Computed properties of ErYAg6 (R-3m)

The starting structure is that of YAg3 (Fm-3m), with half of the Y replaced by Er in one ordered arrangement.

We optimised the atoms and lattice with plane-wave PBEsol in VASP, keeping the symmetry. We then ran all-electron PBE (FLEUR) on the result. For comparison we relaxed it with the machine-learned potential SevenNet-l3i5.

Computing times, on virtual CPUs of a shared server
Method | k-points | One run
PBEsol (VASP) | 10×10×10 | not given
PBE (FLEUR) | 10×10×10 | 44 min on 8 CPUs
SevenNet-l3i5 | n/a | under 1 s on 1 CPU
One run is the wall time to compute the 8-atom cell from scratch, at fixed geometry with those k-points, plus any analysis of its bands, orbitals and charges, which differs between methods.

A machine-learned potential finds that this structure, once disturbed, distorts and gains at least 53 meV per atom. The density of states is a broadened average over interpolated bands, and can be 20% or more from the value at the Fermi level itself. PBEsol: The 4f electrons are frozen in the core as in Lu3+, so there are no 4f levels or moments; without U the 4f levels lie too near the Fermi level. PBE: The open 4f shell is treated as ordinary bands, which puts it at or too near the Fermi level, so gaps aren't realistic. The spins were started parallel, and another order may lie lower.

The crystal is trigonal (R-3m). Its primitive cell in extended XYZ format, in Å:
8
Lattice="-2.4004 4.1576 0 2.4004 4.1576 0 2.4004 -1.3859 -7.8519" pbc="T T T"
Y 0 0 0
Ag 2.4 1.386 -6.863
Ag 0 2.772 -4.909
Ag 2.4 4.158 -5.898
Ag 2.4 4.158 -2.943
Ag 0 5.543 -0.989
Ag 0 2.772 -1.954
Er 2.4 1.386 -3.926

Formation energy (eV/atom): PBEsol gives −0.223, SevenNet-l3i5 gives −0.226
Spin moment per atom (μB): PBEsol gives 0.31, PBE gives 0.30
Volume per atom (Å³): PBEsol gives 19.59, SevenNet-l3i5 gives 20.83
Density of states at E_F (states/eV per atom): PBEsol gives 1.11, PBE gives 2.44

It has no band gap in PBEsol, and the states at the Fermi level are mainly Er f.

At 0 K, SevenNet-l3i5 finds almost no stiffness against one strain.